Crystal record: Hf2SnV2Se10 (P-3m1)

Hf2SnV2Se10 was built from Hf2TiV2Se10 (P-3m1; itself made from HfSe2 by substitution) by replacing Ti by Sn.

The geometry is from rVV10 (VASP, 500 eV cutoff) under symmetry constraints. Single-point runs followed with the hybrid HSE06 (our DFT code).

Computing times, on virtual CPUs of a shared AMD EPYC server
Method | k-points | One run
rVV10 (VASP) | 9×9×1 | not given
HSE06 (our DFT code) | 9×9×1 | 64 s on 16 CPUs
PBEsol+DMFT (w2dynamics) | 10×10×1 | not given
One run is the wall time to compute the 15-atom cell from scratch, at fixed geometry with those k-points, plus any analysis of its bands, orbitals and charges, which differs between methods. DMFT's k-points and times are for primitive cells, which can have fewer atoms, and one run covers its bands and all the iterations of its loop.

A machine-learned potential finds that this structure, once disturbed, distorts and gains at least 8 meV per atom. The anisotropy is the energy with the spins across an axis, as a mean over such directions, less that with them along it. Here that axis is the crystal's main axis of symmetry. It is the spin-orbit part alone, with no dipolar or shape energy, for a perfectly ordered crystal at 0 K, from the magnetic force theorem on a finer k-mesh than the one listed (in the first method, 20×20×2). In tests on 17 metals, PBEsol gave the measured sign for 16, but came within a factor of two for only 10. A semiconductor whose gap it closes can get the wrong sign, as MnTe did. HSE06 tends to make a metal's bands too wide and its moments too large, so a GGA is often nearer to measurement. Bulk Hf2SnV2Se10 was computed with parallel spins. At its relaxed geometry under rVV10, one antiparallel start ends within 15 meV per magnetic atom, so the true order is left open. The geometry comes from the rVV10 functional, which tends to make lattice constants too large, by up to about 3%.

data_Hf2SnV2Se10
_symmetry_space_group_name_H-M 'P-3m1'
_symmetry_Int_Tables_number 164
_cell_length_a 3.724
_cell_length_b 3.724
_cell_length_c 30.316
_cell_angle_alpha 90
_cell_angle_beta 90
_cell_angle_gamma 120
loop_
_atom_site_label
_atom_site_fract_x
_atom_site_fract_y
_atom_site_fract_z
Sn1 0 0 0
V1 0 0 0.406
Se1 0.6667 0.3333 0.1553
Se2 0.3333 0.6667 0.0553
Se3 0.6667 0.3333 0.3589
Se4 0.3333 0.6667 0.2622
Se5 0.3333 0.6667 0.4537
Hf1 0 0 0.2087

At 0 K, rVV10 in our DFT code finds a vibration that is very soft or unstable, though LDA in our DFT code finds no imaginary vibration at the zone centre.

Method | Formation energy (eV/atom) | Spin moment per atom (μB) | Volume per atom (Å³) | Magnetocrystalline anisotropy (positive for an easy axis), in meV/atom
rVV10 | −0.777 | 0.15 | 24.28 | −0.080
HSE06 | n/a | 0.13 | n/a | n/a

It has no band gap in rVV10, and the states at the Fermi level are mainly V d and Se p. It has none in HSE06 either. LDA in our DFT code disagrees on the volume per atom, giving 21.50 Å³. r2SCAN-L in the program VASP has no result, as it failed a test of convergence. Dynamical mean-field theory (PBEsol+DMFT in w2dynamics; U = 4.9 eV and J = 0.64 eV on V d; a static U of 3 eV on Se p) describes the paramagnet at 600 K. Such results depend on U and J, and some true Mott insulators stay metals. The paramagnet is a metal whose quasiparticles are damped, so its mass enhancement is rough. It has a mass enhancement of 2.2 and unscreened d moments of up to 1.3 μB.